Relaxed structures: Ta3NbAsP3

In Ta3NbAsP3, every P atom was replaced by N, Sb or Bi. Each began in the structure of Ta3NbAsP3, and the atoms and the lattice relaxed within its symmetry.

Ta3NbAsN3 (Cm), relaxed in PBEsol:
{"group": "Cm", "cell": {"a": 11.041, "b": 2.957, "c": 6.238, "beta": 106.1}, "sites": [["As", "2a", 0.0816, 0, 0.5395], ["N", "2a", 0.0804, 0, 0.0389], ["N", "2a", 0.3319, 0.5, 0.1662], ["N", "2a", 0.3355, 0.5, 0.6682], ["Nb", "2a", 0.2541, 0, 0.8882], ["Ta", "2a", 0.2613, 0, 0.3721], ["Ta", "2a", 0.4916, 0, 0.774], ["Ta", "2a", 0.494, 0, 0.2181]]}

Ta3NbAsSb3 (Cm), relaxed in PBEsol:
{"group": "Cm", "cell": {"a": 12.526, "b": 3.618, "c": 7.276, "beta": 106.78}, "sites": [["As", "2a", 0.0863, 0, 0.5427], ["Nb", "2a", 0.2454, 0, 0.867], ["Sb", "2a", 0.0757, 0, 0.0382], ["Sb", "2a", 0.3301, 0.5, 0.166], ["Sb", "2a", 0.3339, 0.5, 0.6657], ["Ta", "2a", 0.0065, 0.5, 0.2773], ["Ta", "2a", 0.0086, 0.5, 0.7309], ["Ta", "2a", 0.244, 0, 0.3775]]}

Ta3NbAsBi3 (Cm), relaxed in PBEsol:
{"group": "Cm", "cell": {"a": 12.795, "b": 3.663, "c": 7.501, "beta": 106.84}, "sites": [["As", "2a", 0.0894, 0, 0.5438], ["Bi", "2a", 0.0721, 0, 0.0373], ["Bi", "2a", 0.329, 0.5, 0.1656], ["Bi", "2a", 0.3354, 0.5, 0.6656], ["Nb", "2a", 0.2402, 0, 0.8611], ["Ta", "2a", 0.0108, 0.5, 0.2941], ["Ta", "2a", 0.0141, 0.5, 0.72], ["Ta", "2a", 0.2396, 0, 0.3779]]}
